Relaxed structures: Mg2ZnAl

The crystal structure of Mg2ZnAl was changed from P63/mmc to Amm2 or P4mm. The composition was held, and the atoms and the lattice relaxed within each structure's symmetry.

Mg2ZnAl (P63/mmc), unstable to distortion according to a learned potential, relaxed in LDA (GPAW):
{"group": "P6_3/mmc", "cell": {"a": 4.421, "c": 8.547}, "sites": [["Al", "2b", 0, 0, 0.25], ["Mg", "4f", "1/3", "2/3", 0.5796], ["Zn", "2c", "1/3", "2/3", 0.25]]}

Mg2ZnAl (P63/mmc), unstable to distortion according to a learned potential, relaxed in SOGGA (VASP):
{"group": "P6_3/mmc", "cell": {"a": 4.474, "c": 8.634}, "sites": [["Al", "2b", 0, 0, 0.25], ["Mg", "4f", "1/3", "2/3", 0.5796], ["Zn", "2c", "1/3", "2/3", 0.25]]}

Mg2ZnAl (Amm2), relaxed in PBEsol (VASP):
{"group": "Amm2", "cell": {"a": 4.385, "b": 3.186, "c": 10.631}, "sites": [["Al", "2b", 0.5, 0, 0.6029], ["Mg", "2a", 0, 0, 0.0005], ["Mg", "2b", 0.5, 0, 0.3332], ["Zn", "2a", 0, 0, 0.7362]]}

Mg2ZnAl (Amm2), relaxed in LDA (GPAW):
{"group": "Amm2", "cell": {"a": 4.313, "b": 3.152, "c": 10.504}, "sites": [["Al", "2b", 0.5, 0, 0.6029], ["Mg", "2a", 0, 0, 0.0002], ["Mg", "2b", 0.5, 0, 0.333], ["Zn", "2a", 0, 0, 0.7367]]}

Mg2ZnAl (Amm2), relaxed in SOGGA (VASP):
{"group": "Amm2", "cell": {"a": 4.399, "b": 3.136, "c": 10.678}, "sites": [["Al", "2b", 0.5, 0, 0.6035], ["Mg", "2a", 0, 0, 0.9997], ["Mg", "2b", 0.5, 0, 0.3342], ["Zn", "2a", 0, 0, 0.7355]]}

Mg2ZnAl (P4mm), relaxed in PBEsol (VASP):
{"group": "P4mm", "cell": {"a": 3.011, "c": 8.125}, "sites": [["Al", "1b", 0.5, 0.5, 0.7427], ["Mg", "1a", 0, 0, 0.0036], ["Mg", "1b", 0.5, 0.5, 0.2996], ["Zn", "1a", 0, 0, 0.5348]]}

Mg2ZnAl (P4mm), relaxed in LDA (GPAW):
{"group": "P4mm", "cell": {"a": 2.972, "c": 8.021}, "sites": [["Al", "1b", 0.5, 0.5, 0.7417], ["Mg", "1a", 0, 0, 0.0043], ["Mg", "1b", 0.5, 0.5, 0.3006], ["Zn", "1a", 0, 0, 0.5341]]}

Mg2ZnAl (P4mm), relaxed in SOGGA (VASP):
{"group": "P4mm", "cell": {"a": 3.003, "c": 8.113}, "sites": [["Al", "1b", 0.5, 0.5, 0.7423], ["Mg", "1a", 0, 0, 0.0032], ["Mg", "1b", 0.5, 0.5, 0.2997], ["Zn", "1a", 0, 0, 0.5353]]}
